Hexagonal TaNi6Zn from first principles

The starting structure is a calculated one, made by putting other elements into a structure from the Materials Project or the Crystallography Open Database and relaxing it with the learned potential PET-OMat.

Our DFT code relaxed the cell in r2SCAN, with our DFT code's soft PAW datasets, plane waves to 500 eV, Gaussian smearing of 0.1 eV. A copy was also relaxed with PBEsol (our DFT code).

Computing times, on virtual CPUs of a shared AMD EPYC server
Method | k-points | One run
r2SCAN (our DFT code) | 8×8×9 | 54 s on 1 CPU
PBEsol (our DFT code) | 8×8×9 | 43 s on 1 CPU
r2SCAN+rVV10 (our DFT code) | 8×8×9 | 32 s on 1 CPU
SCAN+rVV10 (VASP) | 8×8×9 | not given
HSE06 (our DFT code) | 7×7×7 | 49 s on 6 CPUs
HISS (our DFT code) | 7×7×7 | 45 s on 6 CPUs
One run is the wall time to compute the 8-atom cell from scratch, at fixed geometry with those k-points, plus any analysis of its bands, orbitals and charges, which differs between methods.

The properties listed below are for a state with no moment on Ni. The resistivity is only the part that phonons cause in a perfect, ordered crystal, by the Boltzmann equation with harmonic phonons and no thermal expansion. In tests, half of 74 compounds measured 1.1 to 2 times r2SCAN's value, or 1.2 to 2.1 times PBEsol's, in part from their defects. A quarter measured more, carbides often several times as much, and a few about a third less than was computed. Spin-orbit coupling is left out, and can matter with Ta: in tests with Ta, W, Re, Ir and Pt, leaving it out put the resistivity 4 to 36% low. The mean over directions is the inverse of the mean conductivity, and is near a polycrystal's value.

The crystal is hexagonal (P-6m2). Its primitive cell in JSON:
{"lattice_angstrom": [[5.0997, 0.0, 0.0], [-2.5498, 4.4165, 0.0], [0.0, 0.0, 4.0895]], "species": ["Ni", "Ni", "Ni", "Ni", "Ni", "Ni", "Zn", "Ta"], "fractional": [[0.5017, 0.4983, 0.0], [0.9965, 0.4983, 0.0], [0.5017, 0.0035, 0.0], [0.8276, 0.1724, 0.5], [0.3448, 0.1724, 0.5], [0.8276, 0.6552, 0.5], [0.3333, 0.6667, 0.5], [0.0, 0.0, 0.0]]}

At 0 K, r2SCAN finds no imaginary vibration in a supercell of 96 atoms.

Formation energy (eV/atom): r2SCAN gives −0.193, PBEsol gives −0.244
Volume per atom (Å³): r2SCAN gives 11.51, PBEsol gives 11.42
Resistivity from phonons at 300 K (mean over directions), in μΩ cm: r2SCAN gives 26.3, PBEsol gives 23.8
Bulk modulus (GPa): PBEsol gives 222

It has no band gap in r2SCAN, and the states at the Fermi level are mainly Ni d. It has none in HSE06 or HISS either.